Relaxed structures: YBiSe

Films of YBiSe with (100) faces were cut to different thicknesses. Each has the bulk's composition, and bare surfaces. Indices refer to the conventional cell of the ordered crystal (P4/nmm). The in-plane lattice was held at the bulk's, and all atoms relaxed.

YBiSe (P4/nmm), relaxed in PBEsol (GPAW):
{"group": "P4/nmm", "origin": 2, "cell": {"a": 4.219, "c": 8.787}, "sites": [["Bi", "2a", 0.25, 0.75, 0], ["Se", "2c", 0.25, 0.25, 0.3723], ["Y", "2c", 0.25, 0.25, 0.6958]]}

The (100) surface of YBiSe (P4/nmm), 4.2 Å film, relaxed in r2SCAN (VASP):
6
Lattice="4.2644 0 0 0 8.9372 0 0 0 15.1116" pbc="T T F"
Se 0 4.059 5.959
Bi 2.132 8.607 6.502
Y 2.132 2.836 7.233
Y 0 6.101 7.878
Bi 0 0.331 8.609
Se 2.132 4.878 9.153

The (100) surface of YBiSe (P4/nmm), 4.2 Å film, relaxed in PBEsol (GPAW):
6
Lattice="4.2194 0 0 0 8.7869 0 0 0 15.1116" pbc="T T F"
Se 0 4.015 5.956
Bi 2.11 8.438 6.509
Y 2.11 2.792 7.218
Y 0 5.995 7.894
Bi 0 0.349 8.602
Se 2.11 4.772 9.156

The (100) surface of YBiSe (P4/nmm), 6.3 Å film, relaxed in r2SCAN (VASP):
9
Lattice="4.2644 0 0 0 8.9372 0 0 0 17.2231" pbc="T T F"
Bi 2.132 8.73 6.219
Se 0 3.439 6.631
Y 0 6.152 6.783
Bi 0 0.03 8.612
Y 2.132 2.908 8.612
Se 2.132 5.713 8.612
Y 0 6.152 10.44
Se 0 3.439 10.592
Bi 2.132 8.73 11.004

The (100) surface of YBiSe (P4/nmm), 6.3 Å film, relaxed in PBEsol (GPAW):
9
Lattice="4.2194 0 0 0 8.7869 0 0 0 17.2231" pbc="T T F"
Bi 2.11 8.633 6.232
Se 0 3.346 6.662
Y 0 6.055 6.802
Bi 0 0.022 8.612
Y 2.11 2.811 8.612
Se 2.11 5.631 8.612
Y 0 6.055 10.421
Se 0 3.346 10.561
Bi 2.11 8.633 10.992

The (100) surface of YBiSe (P4/nmm), 8.4 Å film, relaxed in r2SCAN (VASP):
12
Lattice="4.2644 0 0 0 8.9372 0 0 0 19.3347" pbc="T T F"
Bi 2.132 8.809 6.155
Se 0 3.704 6.334
Y 0 6.275 7.218
Y 2.132 2.904 8.038
Bi 0 0.253 8.312
Se 2.132 5.673 8.972
Se 0 3.264 10.363
Bi 2.132 8.684 11.022
Y 0 6.033 11.296
Y 2.132 2.662 12.116
Se 2.132 5.233 13.001
Bi 0 0.128 13.18

The (100) surface of YBiSe (P4/nmm), 8.4 Å film, relaxed in PBEsol (GPAW):
12
Lattice="4.2194 0 0 0 8.7869 0 0 0 19.3347" pbc="T T F"
Bi 2.11 8.597 6.244
Se 0 3.492 6.421
Y 0 6.057 7.224
Y 2.11 2.757 8.172
Bi 0 0.16 8.398
Se 2.11 5.549 8.982
Se 0 3.238 10.352
Bi 2.11 8.627 10.936
Y 0 6.03 11.162
Y 2.11 2.73 12.111
Se 2.11 5.295 12.914
Bi 0 0.19 13.09

The (100) surface of YBiSe (P4/nmm), 10.6 Å film, relaxed in r2SCAN (VASP):
15
Lattice="4.2644 0 0 0 8.9372 0 0 0 21.4462" pbc="T T F"
Bi 2.132 8.579 6.024
Se 0 3.403 6.67
Y 0 6.084 6.997
Bi 0 0.074 8.309
Y 2.132 2.841 8.56
Se 2.132 5.666 8.829
Bi 2.132 0.099 10.723
Se 0 3.398 10.723
Y 0 6.378 10.723
Se 2.132 5.666 12.617
Y 2.132 2.841 12.886
Bi 0 0.074 13.137
Y 0 6.084 14.45
Se 0 3.403 14.776
Bi 2.132 8.579 15.422

The (100) surface of YBiSe (P4/nmm), 10.6 Å film, relaxed in PBEsol (GPAW):
15
Lattice="4.2194 0 0 0 8.7869 0 0 0 21.4462" pbc="T T F"
Bi 2.11 8.466 6.081
Se 0 3.314 6.706
Y 0 5.974 7.045
Bi 0 0.091 8.353
Y 2.11 2.771 8.587
Se 2.11 5.582 8.856
Bi 2.11 0.1 10.723
Se 0 3.328 10.723
Y 0 6.281 10.723
Se 2.11 5.582 12.59
Y 2.11 2.771 12.86
Bi 0 0.091 13.093
Y 0 5.974 14.402
Se 0 3.314 14.74
Bi 2.11 8.466 15.366
